Relaxed structures: In7As5Sb2

One point defect at a time was put into In7As5Sb2: In vacancy (site 2 of 4); In vacancy (site 3 of 4); As interstitial. The perfect cell has 28 atoms. Its lattice was held, and the atoms relaxed.

In7As5Sb2 (Immm), relaxed in r2SCAN:
{"group": "Immm", "cell": {"a": 4.069, "b": 5.812, "c": 28.973}, "sites": [["As", "2a", 0, 0, 0], ["As", "4i", 0, 0, 0.1427], ["As", "4i", 0, 0, 0.2812], ["In", "2d", 0, 0.5, 0], ["In", "4j", 0, 0.5, 0.1537], ["In", "4j", 0, 0.5, 0.2891], ["In", "4j", 0, 0.5, 0.4292], ["Sb", "4i", 0, 0, 0.4248]]}

In7As5Sb2 (Immm), relaxed in PBEsol:
{"group": "Immm", "cell": {"a": 4.041, "b": 5.77, "c": 28.787}, "sites": [["As", "2a", 0, 0, 0], ["As", "4i", 0, 0, 0.1418], ["As", "4i", 0, 0, 0.2804], ["In", "2d", 0, 0.5, 0], ["In", "4j", 0, 0.5, 0.1541], ["In", "4j", 0, 0.5, 0.2897], ["In", "4j", 0, 0.5, 0.4297], ["Sb", "4i", 0, 0, 0.4242]]}

A neutral In vacancy (site 2 of 4) in In7As5Sb2 (Immm), 28-atom cell, relaxed in r2SCAN:
27
Lattice="4.069 5.8116 0 -4.069 5.8116 0 -2.0345 -2.9058 14.4863" pbc="T T T"
In 0 2.906 0.004
In 0 8.717 0.032
In -2.034 5.812 2.107
In 2.034 5.812 2.072
Sb -2.024 2.9 2.197
Sb 2.024 2.911 2.197
As -4.046 5.803 3.982
As -0.023 5.82 3.982
In 0 2.906 4.507
In 0 8.717 4.497
In -2.034 5.812 6.114
As -2.038 3.163 6.348
As -2.031 8.46 6.348
As -0.017 0.008 8.237
As 0.017 5.803 8.237
In -4.069 2.906 8.365
In 0 2.906 8.357
In -2.034 0 10.028
In -2.034 5.812 9.963
As -2.036 2.907 10.375
As -2.033 8.716 10.375
Sb -4.052 5.816 12.336
Sb -0.017 5.807 12.336
In -4.069 2.906 12.403
In 0 2.906 12.42
As -2.04 2.904 14.449
As -2.029 8.719 14.449

A neutral In vacancy (site 2 of 4) in In7As5Sb2 (Immm), 28-atom cell, relaxed in PBEsol:
27
Lattice="4.0405 5.7695 0 -4.0405 5.7695 0 -2.0203 -2.8848 14.3935" pbc="T T T"
In 0 8.654 0.032
In 2.02 5.77 2.04
In -2.02 5.77 2.085
Sb -1.994 2.882 2.202
Sb 1.994 2.888 2.202
As -4.018 5.751 3.971
As -0.022 5.788 3.971
In 0 2.885 4.501
In 0 8.654 4.478
In -2.02 5.77 6.051
As -2.026 3.115 6.343
As -2.015 8.424 6.343
As -0.042 0.01 8.105
As 0.042 5.76 8.105
In -4.041 2.885 8.345
In 0 2.885 8.331
In -2.02 5.77 9.832
In -2.02 0 9.953
As -2.02 2.897 10.341
As -2.021 8.642 10.341
Sb -4.004 5.777 12.206
Sb -0.036 5.762 12.206
In -4.041 2.885 12.36
In 0 2.885 12.382
In -2.02 0 14.367
As -6.049 2.886 14.38
As -2.032 2.883 14.38

A neutral In vacancy (site 3 of 4) in In7As5Sb2 (Immm), 28-atom cell, relaxed in r2SCAN:
27
Lattice="4.069 5.8116 0 -4.069 5.8116 0 -2.0345 -2.9058 14.4863" pbc="T T T"
As -3.996 5.822 0.129
As -0.073 5.801 0.129
In -2.034 5.812 2.045
In 2.034 5.812 1.996
Sb -2.04 2.885 2.168
Sb 2.04 2.927 2.168
As -4.051 5.834 4.165
As -0.018 5.789 4.165
In 0 8.717 4.432
In 0 2.906 4.457
In -2.034 5.812 6.132
In 2.034 5.812 6.124
As -2.061 2.872 6.32
As -2.008 8.752 6.32
As 0.015 0.055 8.137
As -0.015 5.757 8.137
In -4.069 2.906 8.402
In 0 2.906 8.411
In -2.034 0 10.041
In -2.034 5.812 10.053
As -2.084 2.884 10.264
As -1.985 8.739 10.264
Sb -4.065 5.81 12.301
Sb -0.004 5.813 12.301
In -4.069 2.906 12.415
In -2.034 0 14.439
In -2.034 5.812 14.443

A neutral In vacancy (site 3 of 4) in In7As5Sb2 (Immm), 28-atom cell, relaxed in PBEsol:
27
Lattice="4.0405 5.7695 0 -4.0405 5.7695 0 -2.0203 -2.8848 14.3935" pbc="T T T"
As -3.979 5.774 0.008
As -0.061 5.765 0.008
In -2.02 5.77 1.942
In 2.02 5.77 1.934
Sb -2.015 2.868 2.18
Sb 2.015 2.902 2.18
As -4.02 5.782 4.058
As -0.021 5.757 4.058
In 0 8.654 4.44
In 0 2.885 4.483
In -2.02 5.77 6.044
In 2.02 5.77 6.033
As -2.054 2.859 6.354
As -1.987 8.68 6.354
As 0.009 0.032 8.063
As -0.009 5.738 8.063
In 0 2.885 8.387
In -4.041 2.885 8.468
In -2.02 0 9.961
In -2.02 5.77 9.963
As -2.014 2.87 10.375
As 2.014 2.9 10.375
Sb 0.003 0.23 12.188
Sb -0.003 5.539 12.188
In -4.041 2.885 12.347
In -2.02 0 14.336
In -2.02 5.77 14.348

A neutral As interstitial in In7As5Sb2 (Immm), 28-atom cell, relaxed in r2SCAN:
29
Lattice="4.069 5.8116 0 -4.069 5.8116 0 -2.0345 -2.9058 14.4863" pbc="T T T"
As -0.061 5.871 0.029
In -0.12 2.962 0.139
As 3.988 5.849 0.102
In -0.012 8.784 0.306
In 1.917 5.827 2.044
In -2.065 5.863 2.004
Sb 1.93 2.94 2.314
Sb -2.027 2.917 2.39
As -3.989 5.784 4.136
As -0.121 5.931 4.184
In -0.087 8.896 4.508
In 0.007 3.208 4.559
In 2.064 6.221 5.687
In -2.135 5.835 6.142
As -2.08 8.579 6.287
As -2.013 2.97 6.483
In 1.81 4.569 8.212
As -3.9 5.656 8.291
As -0.41 5.947 8.29
In -0.334 2.442 8.642
In -3.862 2.728 8.575
In -2.056 5.894 10.437
As 1.911 2.875 10.471
As -2.117 2.942 10.634
Sb -2.217 0.259 10.86
Sb 0.014 0.045 12.57
In -4.232 2.908 12.639
In 0.003 3.084 12.599
As -0.151 5.879 12.586

A neutral As interstitial in In7As5Sb2 (Immm), 28-atom cell, relaxed in PBEsol:
29
Lattice="4.0405 5.7695 0 -4.0405 5.7695 0 -2.0203 -2.8848 14.3935" pbc="T T T"
As -0.066 5.823 0.01
In -0.124 2.932 0.133
As 3.944 5.801 0.099
In 0.005 8.702 0.316
In -2.055 5.786 1.948
In 1.879 5.763 2.024
Sb 1.91 2.89 2.312
Sb -1.996 2.877 2.413
As -3.993 5.805 4.053
As -0.164 5.882 4.116
In -0.072 8.863 4.473
In 0.028 3.162 4.571
In 2.004 6.187 5.636
In -2.153 5.751 6.07
As -2.012 8.471 6.268
As -2.008 2.975 6.462
In 1.842 4.579 8.102
As -0.427 5.876 8.234
As -3.823 5.667 8.275
In -3.848 2.695 8.534
In -0.32 2.495 8.607
As 1.92 2.888 10.413
In -2.022 5.843 10.411
As -2.112 2.948 10.597
Sb -2.194 0.223 10.758
Sb 0.022 0.053 12.516
In -4.213 2.875 12.541
In -0.001 3.055 12.497
As -0.154 5.832 12.534
